Ta2Se3S3 (Pm)

This crystal was modelled from TaSe3 (P21/m) by replacing 50% of the Se by S in an ordered pattern.

r2SCAN+D3(BJ): meta-GGA DFT (VASP), gave the structure

Computing times, on virtual CPUs of a shared Intel Xeon server
Method | k-points | One run
r2SCAN+D3(BJ) (VASP) | 4×9×3 | not given
r2SCAN+D3(BJ) (GPAW) | 4×9×3 | 17 min on 8 CPUs
r2SCAN+rVV10 (VASP) | 4×9×3 | not given
OFR2 (VASP) | 4×9×3 | not given
One run is the wall time to compute the 16-atom cell from scratch, at fixed geometry with those k-points, plus any analysis of its bands, orbitals and charges, which differs between methods.

The formation energy's elemental references include the S8 molecule. The density of states is a broadened average over interpolated bands, and can be 20% or more from the value at the Fermi level itself.

The crystal is monoclinic (Pm). Its primitive cell in extended XYZ format, in Å:
16
Lattice="9.6783 0 0.1332 0 3.443 0 -3.0675 0 9.6668" pbc="T T T"
S -0.757 2.582 5.836
S 4.03 2.582 0.791
S 2.007 0.861 6.164
S 5.376 2.582 6.089
S 7.298 2.582 1.426
S 0.209 0.861 1.585
Se 7.252 0.861 3.979
Se 2.885 0.861 8.802
Se 4.473 2.582 3.596
Se 1.322 0.861 3.813
Se -0.709 0.861 8.501
Se 6.255 2.582 8.353
Ta -0.562 2.582 3.178
Ta 7.152 0.861 6.635
Ta 1.162 2.582 7.78
Ta 5.493 0.861 1.873

Property | r2SCAN+D3(BJ)
Formation energy (eV/atom) | −0.879
Volume per atom (Å³) | 20.22
Density of states within 0.4 eV of E_F (states/eV per atom) | 0.17

It has no band gap in r2SCAN+D3(BJ), and the states at the Fermi level are mainly Se p, S p and Ta d.

Its r2SCAN+D3(BJ) energy of mixing from TaSe3 and TaS3 in the P21/m structure is +11 meV/atom.